Relaxed structures: Ca3La3Pb2

One point defect at a time was put into Ca3La3Pb2: La vacancy; Ca-on-La antisite; Pb vacancy (site 2 of 2). The perfect cell has 32 atoms. Its lattice was held, and the atoms relaxed.

Ca3La3Pb2 (R-3m), relaxed in r2SCAN:
{"group": "R-3m", "cell": {"a": 7.085, "c": 18.179}, "sites": [["Ca", "9d", 0, 0.5, 0.5], ["La", "9e", 0, 0.5, 0], ["Pb", "3a", 0, 0, 0], ["Pb", "3b", 0, 0, 0.5]]}

A neutral La vacancy in Ca3La3Pb2 (R-3m), 32-atom cell, relaxed in r2SCAN:
{"group": "C2/m", "cell": {"a": 14.622, "b": 14.17, "c": 10.181, "beta": 92.51}, "sites": [["Ca", "2c", 0, 0, 0.5], ["Ca", "2d", 0, 0.5, 0.5], ["Ca", "4e", 0.25, 0.25, 0], ["Ca", "8j", 0.1168, 0.3791, 0.7728], ["Ca", "8j", 0.1252, 0.1274, 0.7483], ["La", "2a", 0, 0, 0], ["La", "4f", 0.25, 0.25, 0.5], ["La", "8j", 0.1207, 0.3906, 0.2187], ["La", "8j", 0.1297, 0.1315, 0.26], ["Pb", "4g", 0, 0.2436, 0], ["Pb", "4h", 0, 0.2543, 0.5], ["Pb", "4i", 0.2394, 0, 0.0041], ["Pb", "4i", 0.2496, 0.5, 0.4896]]}

A neutral La vacancy in Ca3La3Pb2 (R-3m), 32-atom cell, relaxed in PBEsol:
{"group": "C2/m", "cell": {"a": 14.363, "b": 13.961, "c": 10.015, "beta": 92.27}, "sites": [["Ca", "2c", 0, 0, 0.5], ["Ca", "2d", 0, 0.5, 0.5], ["Ca", "4e", 0.25, 0.25, 0], ["Ca", "8j", 0.1182, 0.3788, 0.7699], ["Ca", "8j", 0.1252, 0.1268, 0.7492], ["La", "2a", 0, 0, 0], ["La", "4f", 0.25, 0.25, 0.5], ["La", "8j", 0.1211, 0.3885, 0.2235], ["La", "8j", 0.1285, 0.1279, 0.256], ["Pb", "4g", 0, 0.2449, 0], ["Pb", "4h", 0, 0.2547, 0.5], ["Pb", "4i", 0.2413, 0, 0.0027], ["Pb", "4i", 0.2472, 0.5, 0.4921]]}

A neutral Ca-on-La antisite in Ca3La3Pb2 (R-3m), 32-atom cell, relaxed in r2SCAN:
{"group": "C2/m", "cell": {"a": 14.622, "b": 14.17, "c": 10.181, "beta": 92.51}, "sites": [["Ca", "2b", 0, 0.5, 0], ["Ca", "2c", 0, 0, 0.5], ["Ca", "2d", 0, 0.5, 0.5], ["Ca", "4e", 0.25, 0.25, 0], ["Ca", "8j", 0.1231, 0.3749, 0.7534], ["Ca", "8j", 0.1242, 0.1252, 0.7506], ["La", "2a", 0, 0, 0], ["La", "4f", 0.25, 0.25, 0.5], ["La", "8j", 0.125, 0.1241, 0.2465], ["La", "8j", 0.1275, 0.3714, 0.2574], ["Pb", "4g", 0, 0.2522, 0], ["Pb", "4h", 0, 0.2493, 0.5], ["Pb", "4i", 0.2495, 0.5, 0.0037], ["Pb", "4i", 0.2497, 0.5, 0.5025]]}

A neutral Ca-on-La antisite in Ca3La3Pb2 (R-3m), 32-atom cell, relaxed in PBEsol:
{"group": "C2/m", "cell": {"a": 14.363, "b": 13.961, "c": 10.015, "beta": 92.27}, "sites": [["Ca", "2b", 0, 0.5, 0], ["Ca", "2c", 0, 0, 0.5], ["Ca", "2d", 0, 0.5, 0.5], ["Ca", "4e", 0.25, 0.25, 0], ["Ca", "8j", 0.1233, 0.3748, 0.7523], ["Ca", "8j", 0.1242, 0.1252, 0.7507], ["La", "2a", 0, 0, 0], ["La", "4f", 0.25, 0.25, 0.5], ["La", "8j", 0.1252, 0.1242, 0.2468], ["La", "8j", 0.1276, 0.3719, 0.2571], ["Pb", "4g", 0, 0.252, 0], ["Pb", "4h", 0, 0.2493, 0.5], ["Pb", "4i", 0.2497, 0.5, 0.0032], ["Pb", "4i", 0.2498, 0, 0.4976]]}

A neutral Pb vacancy (site 2 of 2) in Ca3La3Pb2 (R-3m), 32-atom cell, relaxed in r2SCAN:
{"group": "R-3m", "cell": {"a": 14.17, "c": 18.179}, "sites": [["Ca", "18f", 0, 0.2563, 0], ["Ca", "18h", 0.0828, 0.1656, 0.6661], ["La", "18g", 0, 0.2509, 0.5], ["La", "18h", 0.086, 0.172, 0.1691], ["Pb", "3b", 0, 0, 0.5], ["Pb", "9d", 0, 0.5, 0.5], ["Pb", "9e", 0, 0.5, 0]]}

A neutral Pb vacancy (site 2 of 2) in Ca3La3Pb2 (R-3m), 32-atom cell, relaxed in PBEsol:
{"group": "R-3m", "cell": {"a": 13.961, "c": 17.832}, "sites": [["Ca", "18f", 0, 0.255, 0], ["Ca", "18h", 0.0829, 0.1659, 0.6662], ["La", "18g", 0, 0.2509, 0.5], ["La", "18h", 0.0859, 0.1718, 0.1693], ["Pb", "3b", 0, 0, 0.5], ["Pb", "9d", 0, 0.5, 0.5], ["Pb", "9e", 0, 0.5, 0]]}
